GdAu4C4 (P42/nnm)

The starting structure is that of NdFe4B4 (P42/n), with Nd replaced by Gd, B replaced by C, and Fe replaced by Au.

Method
VASP relaxed the atoms and the lattice in PBE+U, with PBE PAW potentials (C, Gd, Au), a 520 eV cutoff, Gaussian smearing of 0.1 eV, U = 6 eV on Gd f and 3×3×6 k-points along the computed cell's own vectors. The spins are collinear and spin–orbit coupling is left out, so no moment has an orbital part. An atom's moment is the part within a sphere round it, so the atoms' moments needn't add up to the cell's. In a test, a search of spin orders like the one below ended with antiparallel spins for three in four known antiferromagnets, and with parallel ones for seven in eight ferromagnets.

Computing times, on virtual CPUs of a shared Intel Xeon server
Method | k-points | Work | Runs | Total CPU time
PBE+U (VASP) | 3×3×6 | 1 cell of 18 atoms, relaxed | 18 | 12 h
A total includes any relaxation, mostly from another method's geometry, and further runs for band edges, spin states, other properties or references, whose cells and meshes can differ.

A machine-learned potential finds that the relaxed structure, once disturbed, distorts and gains about 119 meV per atom or more. The atoms moved far, or the cell changed much in shape, as it relaxed. So its bonds may not be those of the starting structure. The PBE+U formation energy is against the pure elements, each relaxed by the same method, and has no fitted corrections. In a test on known compounds, such values lay typically 0.05 eV per atom from measured enthalpies, and over 0.18 in one case of ten.

Results
Property | Method and value
Net spin moment of the 18-atom cell | PBE+U gives 14.96 μB
Formation energy | PBE+U gives 0.592 eV/atom
Volume | PBE+U gives 19.31 Å³ per atom

In PBE+U the state given has parallel spins, and no gap or one of under 0.1 eV. Its spins started with sizes of 7 μB on Gd. The crystal was first relaxed from a start with parallel spins, and one other pattern of signs was then tried at that geometry. The first state is the one given. The other had antiparallel spins that cancel, and lay 8 meV per atom of Gd above it. So small a difference leaves the true order open. The relaxation kept the symmetry of the atoms and their starting spins. Any distortions of under 0.02 Å were then averaged out. The crystal started in the space group P42/n and ended in P42/nnm.

As the formation energy is positive, the crystal is unstable against its elements in this method.

Structure
The crystal is tetragonal, P42/nnm (No. 134, origin choice 1), with a = 8.933 Å, c = 4.357 Å. These and the sites are of the conventional cell, and the computed one has 18 atoms.

Element | Site | Position | Spin moment in PBE+U (μB)
C | 8l | 0.1979, 0.3021, 1/4 | 0.00
Gd | 2a | 0, 0, 0 | 7.01
Au | 8i | 0, 0.3203, 0 | −0.01